Relaxed structures: LaCoGeN

One point defect at a time was put into LaCoGeN: Co vacancy; O interstitial. The perfect cell has 32 atoms. Its lattice was held, and the atoms relaxed.

LaCoGeN (P4/nmm), relaxed in r2SCAN+rVV10:
{"group": "P4/nmm", "origin": 2, "cell": {"a": 3.842, "c": 8.516}, "sites": [["Co", "2a", 0.25, 0.75, 0], ["Ge", "2c", 0.25, 0.25, 0.8538], ["La", "2c", 0.25, 0.25, 0.3428], ["N", "2c", 0.25, 0.25, 0.6271]]}

A neutral Co vacancy in LaCoGeN (P4/nmm), 32-atom cell, relaxed in r2SCAN:
{"group": "I-4m2", "cell": {"a": 7.714, "c": 17.061}, "sites": [["Co", "2a", 0, 0, 0], ["Co", "4f", 0, 0.5, 0.0025], ["Co", "8g", 0.2452, 0.2452, 0], ["Ge", "8i", 0, 0.2451, 0.5679], ["Ge", "8i", 0, 0.2489, 0.0751], ["La", "8i", 0, 0.2492, 0.3282], ["La", "8i", 0, 0.2523, 0.8283], ["N", "8i", 0, 0.2481, 0.1878], ["N", "8i", 0, 0.2493, 0.6836]]}

A neutral Co vacancy in LaCoGeN (P4/nmm), 32-atom cell, relaxed in PBEsol:
{"group": "I-4m2", "cell": {"a": 7.641, "c": 17.003}, "sites": [["Co", "2b", 0, 0, 0.5], ["Co", "4f", 0, 0.5, 0.5017], ["Co", "8g", 0.2444, 0.2444, 0.5], ["Ge", "8i", 0, 0.2403, 0.0684], ["Ge", "8i", 0, 0.2493, 0.576], ["La", "8i", 0, 0.2492, 0.8275], ["La", "8i", 0, 0.2535, 0.328], ["N", "8i", 0, 0.2485, 0.6884], ["N", "8i", 0, 0.2503, 0.1843]]}

A neutral Co vacancy in LaCoGeN (P4/nmm), 32-atom cell, relaxed in r2SCAN+rVV10:
{"group": "I-4m2", "cell": {"a": 7.684, "c": 17.031}, "sites": [["Co", "2b", 0, 0, 0.5], ["Co", "4f", 0, 0.5, 0.5023], ["Co", "8g", 0.245, 0.245, 0.5], ["Ge", "8i", 0, 0.2437, 0.0678], ["Ge", "8i", 0, 0.249, 0.5753], ["La", "8i", 0, 0.2491, 0.8283], ["La", "8i", 0, 0.2526, 0.3284], ["N", "8i", 0, 0.2481, 0.6878], ["N", "8i", 0, 0.2493, 0.1836]]}

A neutral O interstitial in LaCoGeN (P4/nmm), 32-atom cell, relaxed in r2SCAN:
{"group": "I-4m2", "cell": {"a": 7.714, "c": 17.061}, "sites": [["Co", "2a", 0, 0, 0], ["Co", "2b", 0, 0, 0.5], ["Co", "4f", 0, 0.5, 0.5003], ["Co", "8g", 0.2487, 0.2487, 0], ["Ge", "8i", 0, 0.2483, 0.926], ["Ge", "8i", 0, 0.2501, 0.4288], ["La", "8i", 0, 0.2473, 0.6704], ["La", "8i", 0, 0.2506, 0.1762], ["N", "8i", 0, 0.2034, 0.3208], ["N", "8i", 0, 0.2419, 0.814], ["O", "2c", 0, 0.5, 0.25]]}

A neutral O interstitial in LaCoGeN (P4/nmm), 32-atom cell, relaxed in PBEsol:
{"group": "I-4m2", "cell": {"a": 7.641, "c": 17.003}, "sites": [["Co", "2a", 0, 0, 0], ["Co", "2b", 0, 0, 0.5], ["Co", "4f", 0, 0.5, 0.5002], ["Co", "8g", 0.2488, 0.2488, 0], ["Ge", "8i", 0, 0.2485, 0.9252], ["Ge", "8i", 0, 0.2502, 0.4276], ["La", "8i", 0, 0.2479, 0.6706], ["La", "8i", 0, 0.2502, 0.1762], ["N", "8i", 0, 0.2034, 0.3193], ["N", "8i", 0, 0.2421, 0.813], ["O", "2c", 0, 0.5, 0.25]]}

A neutral O interstitial in LaCoGeN (P4/nmm), 32-atom cell, relaxed in r2SCAN+rVV10:
{"group": "I-4m2", "cell": {"a": 7.684, "c": 17.031}, "sites": [["Co", "2a", 0, 0, 0], ["Co", "2b", 0, 0, 0.5], ["Co", "4f", 0, 0.5, 0.5003], ["Co", "8g", 0.2487, 0.2487, 0], ["Ge", "8i", 0, 0.2483, 0.9259], ["Ge", "8i", 0, 0.2502, 0.4285], ["La", "8i", 0, 0.2479, 0.6703], ["La", "8i", 0, 0.2506, 0.176], ["N", "8i", 0, 0.2038, 0.3206], ["N", "8i", 0, 0.2424, 0.8138], ["O", "2c", 0, 0.5, 0.25]]}
